Nb3TaMo4 (P4/mmm)

Nb3TaMo4 was built from Nb3WMo4 (P4/mmm) by replacing W by Ta.

How was it computed?
r2SCAN: meta-GGA DFT (our DFT code), gave the structure
HSE06: hybrid DFT (our DFT code), relaxed for itself
PBEsol: plane-wave DFT (our DFT code), relaxed for itself
MACE-MPA-0: machine-learned potential, relaxed for itself

Computing times, on virtual CPUs of a shared AMD EPYC server
Method | k-points | One run
r2SCAN (our DFT code) | 11×11×3 | 78 s on 1 CPU
PBEsol (our DFT code) | 11×11×3 | 37 s on 1 CPU
rSCAN (VASP) | 11×11×3 | not given
rMS-RPBEl (VASP) | 11×11×3 | not given
HSE06 (our DFT code) | 9×9×3 | 53 s on 4 CPUs
MACE-MPA-0 | n/a | under 1 s on 1 CPU
PBEsol+DMFT (w2dynamics) | 12×12×4 | not given
One run is the wall time to compute the 8-atom cell from scratch, at fixed geometry with those k-points, plus any analysis of its bands, orbitals and charges, which differs between methods. DMFT's k-points and times are for primitive cells, which can have fewer atoms, and one run covers its bands and all the iterations of its loop.

HSE06 tends to make a metal's bands too wide and its moments too large, so a GGA is often nearer to measurement. The density of states is a broadened average over interpolated bands, and can be 20% or more from the value at the Fermi level itself.

Where are the atoms?
The crystal is tetragonal (P4/mmm). Its primitive cell in extended XYZ format, in Å:
8
Lattice="3.2154 0 0 0 3.2154 0 0 0 12.9061" pbc="T T T"
Nb 0 0 0
Nb 0 0 3.229
Nb 0 0 9.677
Mo 1.608 1.608 1.613
Mo 1.608 1.608 11.293
Mo 1.608 1.608 4.837
Mo 1.608 1.608 8.069
Ta 0 0 6.453

What does the calculation predict?
Formation energy (eV/atom): r2SCAN gives −0.148, HSE06 gives −0.152, PBEsol gives −0.142, MACE-MPA-0 gives −0.139
Volume per atom (Å³): r2SCAN gives 16.68, HSE06 gives 16.45, PBEsol gives 16.31, MACE-MPA-0 gives 16.92
Bulk modulus (GPa): r2SCAN gives 228, HSE06 gives 239, PBEsol gives 236, MACE-MPA-0 gives 259
Density of states at E_F (states/eV per atom): r2SCAN gives 0.62, HSE06 gives 0.56, PBEsol gives 0.63
Shear modulus (GPa): r2SCAN gives 77, PBEsol gives 87, MACE-MPA-0 gives 74
Debye temperature from elasticity (K): r2SCAN gives 356, PBEsol gives 376, MACE-MPA-0 gives 349
Highest phonon at Γ (cm⁻¹): HSE06 gives 267, PBEsol gives 261, MACE-MPA-0 gives 249

It has no band gap in r2SCAN, and the states at the Fermi level are mainly Mo d and Nb d. It has none in HSE06 either. Dynamical mean-field theory (PBEsol+DMFT in w2dynamics; U = 3.2 eV and J = 0.53 eV on Mo d; U = 3 eV and J = 0.48 eV on Nb d) describes the paramagnet at 600 K. Such results depend on U and J. The paramagnet is a Fermi liquid. It has a mass enhancement of 1.1 and no large unscreened d moment.

What is known of its stability?
At 0 K, PBEsol finds no imaginary vibration at the zone centre.